Relaxed structures: Sr4PbO5

In Sr4PbO5, every Sr atom was replaced by Ca or Ba. Each began in the structure of Sr4PbO5, and the atoms and the lattice relaxed within its symmetry.

Sr4PbO5 (I4), relaxed in TM (VASP):
{"group": "I4", "cell": {"a": 8.165, "c": 5.207}, "sites": [["O", "2a", 0, 0, 0.0618], ["O", "8c", 0.1034, 0.3081, 0.4949], ["Pb", "2a", 0, 0, 0.4968], ["Sr", "8c", 0.1028, 0.2996, 0.9986]]}

Ca4PbO5 (I4/m), relaxed in PBEsol (our DFT code):
{"group": "I4/m", "cell": {"a": 7.681, "c": 4.868}, "sites": [["Ca", "8h", 0.1032, 0.3021, 0], ["O", "2a", 0, 0, 0], ["O", "8h", 0.1092, 0.316, 0.5], ["Pb", "2b", 0, 0, 0.5]]}

Ca4PbO5 (I4/m), relaxed in r2SCAN (our DFT code) (doubtful: the cell's symmetry or starting geometry may have kept it from a lower structure):
{"group": "I4/m", "cell": {"a": 7.727, "c": 4.894}, "sites": [["Ca", "8h", 0.1031, 0.3022, 0], ["O", "2a", 0, 0, 0], ["O", "8h", 0.1091, 0.3157, 0.5], ["Pb", "2b", 0, 0, 0.5]]}

Ca4PbO5 (I4/m), relaxed in TM (VASP):
{"group": "I4/m", "cell": {"a": 7.744, "c": 4.902}, "sites": [["Ca", "8h", 0.1037, 0.3019, 0], ["O", "2a", 0, 0, 0], ["O", "8h", 0.1088, 0.3155, 0.5], ["Pb", "2b", 0, 0, 0.5]]}

Ba4PbO5 (I4), relaxed in PBEsol (our DFT code):
{"group": "I4", "cell": {"a": 8.516, "c": 5.53}, "sites": [["Ba", "8c", 0.1034, 0.2981, 0.9942], ["O", "2a", 0, 0, 0.0959], ["O", "8c", 0.0978, 0.303, 0.4928], ["Pb", "2a", 0, 0, 0.4889]]}

Ba4PbO5 (I4), relaxed in TM (VASP):
{"group": "I4", "cell": {"a": 8.566, "c": 5.563}, "sites": [["Ba", "8c", 0.1031, 0.2973, 0.9926], ["O", "2a", 0, 0, 0.1008], ["O", "8c", 0.097, 0.3024, 0.492], ["Pb", "2a", 0, 0, 0.4933]]}

Ca4PbO5 (I4), held on the lattice of Sr4PbO5, relaxed in HSE06 (our DFT code):
{"group": "I4", "cell": {"a": 8.139, "c": 5.221}, "sites": [["Ca", "8c", 0.101, 0.3039, 0.0158], ["O", "2a", 0, 0, 0.066], ["O", "8c", 0.1108, 0.3166, 0.4792], ["Pb", "2a", 0, 0, 0.4868]]}

Ca4PbO5 (I4), held on the lattice of Sr4PbO5, relaxed in PBEsol (our DFT code):
{"group": "I4", "cell": {"a": 8.1, "c": 5.166}, "sites": [["Ca", "8c", 0.1009, 0.3031, 0.0138], ["O", "2a", 0, 0, 0.0521], ["O", "8c", 0.1106, 0.3168, 0.4838], ["Pb", "2a", 0, 0, 0.49]]}

Ca4PbO5 (I4), held on the lattice of Sr4PbO5, relaxed in r2SCAN (our DFT code):
{"group": "I4", "cell": {"a": 8.15, "c": 5.218}, "sites": [["Ca", "8c", 0.1011, 0.3036, 0.0143], ["O", "2a", 0, 0, 0.0623], ["O", "8c", 0.111, 0.3172, 0.4813], ["Pb", "2a", 0, 0, 0.4881]]}

Ca4PbO5 (I4), held on the lattice of Sr4PbO5, relaxed in TM (VASP):
{"group": "I4", "cell": {"a": 8.165, "c": 5.206}, "sites": [["Ca", "8c", 0.1027, 0.3033, 0.0074], ["O", "2a", 0, 0, 0.0487], ["O", "8c", 0.1102, 0.3159, 0.4909], ["Pb", "2a", 0, 0, 0.4905]]}
